Relaxed structures: KNaTeBr6

In KNaTeBr6, a fraction x of the Br atoms was replaced by Cl. Every composition used one cell of 9 atoms with 6 of these sites, and the atoms and the lattice relaxed.

KNaTeBr6 (P312), relaxed in r2SCAN+D3(BJ)-ATM (our DFT code):
{"group": "P312", "cell": {"a": 7.317, "c": 6.859}, "sites": [["Br", "6l", 0.3762, 0.0201, 0.7316], ["K", "1a", 0, 0, 0], ["Na", "1d", "1/3", "2/3", 0.5], ["Te", "1f", "2/3", "1/3", 0.5]]}

KNaTeBr6 (P312), relaxed in rMS-RPBEl (VASP):
{"group": "P312", "cell": {"a": 7.649, "c": 7.578}, "sites": [["Br", "6l", 0.3834, 0.0326, 0.7099], ["K", "1a", 0, 0, 0], ["Na", "1d", "1/3", "2/3", 0.5], ["Te", "1f", "2/3", "1/3", 0.5]]}

KNaTeBr4Cl2 (C2), relaxed in PBEsol (our DFT code):
{"group": "C2", "cell": {"a": 7.144, "b": 12.525, "c": 6.91, "beta": 91.46}, "sites": [["Br", "4c", 0.1231, 0.5083, 0.2648], ["Br", "4c", 0.1546, 0.8117, 0.2637], ["Cl", "4c", 0.1945, 0.1731, 0.2999], ["K", "2a", 0, 0.0206, 0], ["Na", "2b", 0, 0.3277, 0.5], ["Te", "2b", 0, 0.6654, 0.5]]}

KNaTeBr2Cl4 (C2), relaxed in PBEsol (our DFT code):
{"group": "C2", "cell": {"a": 7.144, "b": 12.094, "c": 6.801, "beta": 92.43}, "sites": [["Br", "4c", 0.2163, 0.8199, 0.7516], ["Cl", "4c", 0.1533, 0.4849, 0.707], ["Cl", "4c", 0.1772, 0.1867, 0.7083], ["K", "2a", 0, 0.0219, 0], ["Na", "2b", 0, 0.6636, 0.5], ["Te", "2b", 0, 0.3315, 0.5]]}

KNaTeBr2Cl4 (C2), relaxed in r2SCAN+D3(BJ)-ATM (our DFT code):
{"group": "C2", "cell": {"a": 7.099, "b": 12.049, "c": 6.72, "beta": 92.23}, "sites": [["Br", "4c", 0.2124, 0.8199, 0.7557], ["Cl", "4c", 0.1517, 0.486, 0.7115], ["Cl", "4c", 0.1789, 0.1858, 0.7105], ["K", "2a", 0, 0.0214, 0], ["Na", "2b", 0, 0.6636, 0.5], ["Te", "2b", 0, 0.3317, 0.5]]}

KNaTeBr2Cl4 (C2), relaxed in rMS-RPBEl (VASP):
{"group": "C2", "cell": {"a": 7.429, "b": 12.627, "c": 7.3, "beta": 92.73}, "sites": [["Br", "4c", 0.221, 0.8215, 0.7317], ["Cl", "4c", 0.1471, 0.4798, 0.6974], ["Cl", "4c", 0.1706, 0.1903, 0.6969], ["K", "2a", 0, 0.024, 0], ["Na", "2b", 0, 0.6617, 0.5], ["Te", "2b", 0, 0.3312, 0.5]]}

KNaTeBrCl5 (P1), relaxed in PBEsol (our DFT code):
9
Lattice="3.4877 6.0327 0.176 3.5531 -6.0705 -0.1061 -0.0671 -0.1563 -6.7352" pbc="T T T"
Br 1.367 2.059 -4.928
Cl 4.525 0.09 -4.706
Cl 4.673 3.703 -4.683
Na 3.485 -2.086 -3.318
Te 3.495 1.93 -3.281
Cl 2.529 0.058 -1.835
Cl 2.312 3.656 -1.815
Cl 5.53 2.051 -1.723
K 6.954 -0.172 -0.021

KNaTeCl6 (P312), relaxed in PBEsol (our DFT code):
{"group": "P312", "cell": {"a": 6.967, "c": 6.66}, "sites": [["Cl", "6l", 0.3776, 0.0256, 0.7211], ["K", "1a", 0, 0, 0], ["Na", "1d", "1/3", "2/3", 0.5], ["Te", "1f", "2/3", "1/3", 0.5]]}

KNaTeCl6 (P312), relaxed in r2SCAN+D3(BJ)-ATM (our DFT code):
{"group": "P312", "cell": {"a": 6.945, "c": 6.521}, "sites": [["Cl", "6l", 0.3774, 0.0228, 0.7268], ["K", "1a", 0, 0, 0], ["Na", "1d", "1/3", "2/3", 0.5], ["Te", "1f", "2/3", "1/3", 0.5]]}

KNaTeCl6 (P312), relaxed in rMS-RPBEl (VASP):
{"group": "P312", "cell": {"a": 7.248, "c": 7.134}, "sites": [["Cl", "6l", 0.3849, 0.0344, 0.7081], ["K", "1a", 0, 0, 0], ["Na", "1d", "1/3", "2/3", 0.5], ["Te", "1f", "2/3", "1/3", 0.5]]}
